Relaxed structures: Ta6VFe

One point defect at a time was put into Ta6VFe: Fe vacancy; Ta-on-Fe antisite. The perfect cell has 32 atoms. Its lattice was held, and the atoms relaxed.

Ta6VFe (I4/mmm), relaxed in PBEsol:
{"group": "I4/mmm", "cell": {"a": 4.474, "c": 12.838}, "sites": [["Fe", "2b", 0, 0, 0.5], ["Ta", "4e", 0, 0, 0.2473], ["Ta", "8g", 0, 0.5, 0.1173], ["V", "2a", 0, 0, 0]]}

A neutral Fe vacancy in Ta6VFe (I4/mmm), 32-atom cell, relaxed in r2SCAN:
{"group": "I4/mmm", "cell": {"a": 6.354, "c": 26.011}, "sites": [["Fe", "2b", 0, 0, 0.5], ["Fe", "4d", 0, 0.5, 0.25], ["Ta", "4e", 0, 0, 0.1286], ["Ta", "4e", 0, 0, 0.3737], ["Ta", "8g", 0, 0.5, 0.1226], ["Ta", "16m", 0.2482, 0.2482, 0.0576], ["Ta", "16m", 0.2489, 0.2489, 0.3083], ["V", "4c", 0, 0.5, 0], ["V", "4e", 0, 0, 0.2506]]}

A neutral Fe vacancy in Ta6VFe (I4/mmm), 32-atom cell, relaxed in PBEsol:
{"group": "I4/mmm", "cell": {"a": 6.327, "c": 25.677}, "sites": [["Fe", "2b", 0, 0, 0.5], ["Fe", "4d", 0, 0.5, 0.25], ["Ta", "4e", 0, 0, 0.1281], ["Ta", "4e", 0, 0, 0.374], ["Ta", "8g", 0, 0.5, 0.1229], ["Ta", "16m", 0.2486, 0.2486, 0.058], ["Ta", "16m", 0.2491, 0.2491, 0.3087], ["V", "4c", 0, 0.5, 0], ["V", "4e", 0, 0, 0.2504]]}

A neutral Ta-on-Fe antisite in Ta6VFe (I4/mmm), 32-atom cell, relaxed in r2SCAN:
{"group": "I4/mmm", "cell": {"a": 6.354, "c": 26.011}, "sites": [["Fe", "2b", 0, 0, 0.5], ["Fe", "4d", 0, 0.5, 0.25], ["Ta", "2a", 0, 0, 0], ["Ta", "4e", 0, 0, 0.1258], ["Ta", "4e", 0, 0, 0.3718], ["Ta", "8g", 0, 0.5, 0.1248], ["Ta", "16m", 0.2444, 0.2444, 0.4402], ["Ta", "16m", 0.2495, 0.2495, 0.1922], ["V", "4c", 0, 0.5, 0], ["V", "4e", 0, 0, 0.2498]]}

A neutral Ta-on-Fe antisite in Ta6VFe (I4/mmm), 32-atom cell, relaxed in PBEsol:
{"group": "I4/mmm", "cell": {"a": 6.327, "c": 25.677}, "sites": [["Fe", "2b", 0, 0, 0.5], ["Fe", "4d", 0, 0.5, 0.25], ["Ta", "2a", 0, 0, 0], ["Ta", "4e", 0, 0, 0.1259], ["Ta", "4e", 0, 0, 0.372], ["Ta", "8g", 0, 0.5, 0.125], ["Ta", "16m", 0.2448, 0.2448, 0.4398], ["Ta", "16m", 0.2495, 0.2495, 0.1919], ["V", "4c", 0, 0.5, 0], ["V", "4e", 0, 0, 0.2497]]}
